Crystal record: ZnSnH6 (Imma)

ZnSnH6 was derived from ZnGeH6 (Imma; itself made from AlH3 by substitution) by replacing Ge by Sn.

PBE: plane-wave DFT (VASP), gave the structure
HSE06@PBE: hybrid DFT (GPAW), at the PBE geometry
PET-OMat-S: machine-learned potential, relaxed for itself
GLLB-SC: DFT with a model potential (GPAW), at the PBE geometry

Computing times, on virtual CPUs of a shared server
Method | k-points | One run
PBE (VASP) | 6×6×6 | not given
GLLB-SC (GPAW) | 6×6×6 | 7.1 min on 2 CPUs
HSE06@PBE (GPAW) | 4×4×4 | 9.5 min on 4 CPUs
PET-OMat-S | n/a | 1 s on 1 CPU
One run is the wall time to compute the 16-atom cell from scratch, at fixed geometry with those k-points, plus any analysis of its bands, orbitals and charges, which differs between methods.

A machine-learned potential finds that this structure, once disturbed, distorts and gains at least 21 meV per atom.

Orthorhombic, Imma (No. 74), with a = 6.560 Å, b = 7.338 Å, c = 9.887 Å
H 16j (0.197, 0.068, 0.625), 4e (0, 1/4, 0.430), 4e (0, 3/4, 0.203)
Zn 4d (1/4, 1/4, 3/4)
Sn 4b (0, 0, 1/2)

Zn has 6 H at 1.70 to 1.86 Å; Sn has 6 H at 1.86 to 1.96 Å.

At 0 K, PET-OMat-S finds it unstable, with imaginary vibration at the zone centre (down to 78i cm⁻¹). In PBE it is unstable against its elements.

Property | Method and value
Band gap (eV) | PBE gives 0.12, HSE06@PBE gives 0.86, GLLB-SC gives 1.09
Formation energy (eV/atom) | PBE gives 0.330, PET-OMat-S gives 0.306
Volume per atom (Å³) | PBE gives 14.87, PET-OMat-S gives 14.87
Bulk modulus (GPa) | PET-OMat-S gives 24
Harmonic-mean electron mass (m_e) | GLLB-SC gives 0.286
Harmonic-mean hole mass (m_e) | GLLB-SC gives 0.47